Computed properties of PbCrS2 (P4/nmm)

PbCrS2 was built from BaCrS2 (Pmmn) by replacing Ba by Pb.

How was it computed?
We optimised the atoms and lattice with plane-wave PBEsol in VASP, keeping the symmetry. For comparison we relaxed it with the machine-learned potential PET-OMat-S.

Computing times, on virtual CPUs of a shared AMD EPYC server
Method | k-points | One run
PBEsol (VASP) | 8×8×4 | not given
mBEEF (VASP) | 8×8×4 | not given
r2SCAN (VASP) | 8×8×4 | not given
HSE06 (VASP) | 5×5×2 | not given
PET-OMat-S | n/a | under 1 s on 1 CPU
PBEsol+DMFT (w2dynamics) | 8×8×4 | 8.7 min on 8 CPUs
One run is the wall time to compute the 8-atom cell from scratch, at fixed geometry with those k-points, plus any analysis of its bands, orbitals and charges, which differs between methods. DMFT's k-points and times are for primitive cells, which can have fewer atoms, and one run covers its bands and all the iterations of its loop.

A machine-learned potential finds that this structure, once disturbed, distorts and gains at least 13 meV per atom. The formation energy's elemental references include the S8 molecule. The anisotropy is the energy with the spins across an axis, as a mean over such directions, less that with them along it. Here that axis is the crystal's main axis of symmetry. It is the spin-orbit part alone, with no dipolar or shape energy, for a perfectly ordered crystal at 0 K, from the magnetic force theorem on a finer k-mesh than the one listed (in the first method, 15×15×8). In tests on 17 metals, PBEsol gave the measured sign for 16, but came within a factor of two for only 10. A semiconductor whose gap it closes can get the wrong sign, as MnTe did. The spins were started parallel, and another order may lie lower.

Where are the atoms?
{"space_group": "P4/nmm (No. 129, origin choice 1)", "abc_angstrom": [4.429, 4.429, 8.652], "angles": [90, 90, 90], "sites": [["S", "2a", 0, 0, 0], ["S", "2c", 0.5, 0, 0.3552], ["Cr", "2c", 0.5, 0, 0.0818], ["Pb", "2c", 0, 0.5, 0.3225]]}

What does the calculation predict?
Method | Formation energy (eV/atom) | Spin moment per atom (μB) | Volume per atom (Å³) | Magnetocrystalline anisotropy (positive for an easy axis), in meV/atom
PBEsol | −0.396 | 0.91 | 21.21 | −0.006
PET-OMat-S | −0.425 | n/a | 22.77 | n/a

It has no band gap in PBEsol, and the states at the Fermi level are mainly Cr d. In GPAW, PBEsol gives a magnetocrystalline anisotropy (positive for an easy axis) of 0.018 meV/atom. r2SCAN in the program VASP disagrees on the formation energy, giving −0.682 eV/atom. Dynamical mean-field theory (PBEsol+DMFT in w2dynamics; U = 4.5 eV and J = 0.7 eV on Cr d; a static U of 3 eV on S p) describes the paramagnet at 600 K. Such results depend on U and J, and some true Mott insulators stay metals. The paramagnet is a bad metal, in which d electrons of Cr scatter too strongly to form quasiparticles, so it has no mass enhancement. It has unscreened d moments of up to 3.6 μB.

What is known of its stability?
At 0 K, PET-OMat-S finds it unstable, with imaginary vibration at the zone centre (down to 83i cm⁻¹).